Tetragonal SnPbGeSi from first principles

SnPbGeSi was built from Sn2GeSi (P-4m2; itself made from Si by substitution) by making a 2 + 2 superlattice of Sn and Pb (001) planes.

Method
We optimised the atoms and lattice with plane-wave PBEsol in GPAW, keeping the symmetry. For comparison we relaxed it with the machine-learned potential SevenNet-0.

Computing times, on virtual CPUs of a shared server
Method | k-points | One run
PBEsol (GPAW) | 9×9×3 | 2.1 min on 2 CPUs
SCAN (VASP) | 9×9×3 | not given
SevenNet-0 | n/a | under 1 s on 1 CPU
One run is the wall time to compute the 8-atom cell from scratch, at fixed geometry with those k-points, plus any analysis of its bands, orbitals and charges, which differs between methods.

The density of states is a broadened average over interpolated bands, and can be 20% or more from the value at the Fermi level itself. A review of the runs doubts the density of states, as the k-mesh, or the interpolation on it, may be too coarse.

Structure
Tetragonal, P-4m2 (No. 115), with a = 4.340 Å, c = 12.314 Å
Si 1b (1/2, 1/2, 0), 1c (1/2, 1/2, 1/2)
Ge 2e (0, 0, 0.2430)
Pb 2g (0, 1/2, 0.3742)
Sn 2g (1/2, 0, 0.1195)

Properties
Method | Formation energy (eV/atom) | Volume per atom (Å³) | Bulk modulus (GPa) | Density of states within 0.4 eV of E_F (states/eV per atom)
PBEsol | 0.222 | 28.99 | n/a | 0.10
SevenNet-0 | 0.267 | 30.65 | 51 | n/a

It has no band gap in PBEsol.

Stability
At 0 K, SevenNet-0 finds no imaginary vibration in a supercell of 32 atoms. In PBEsol it is unstable against its elements.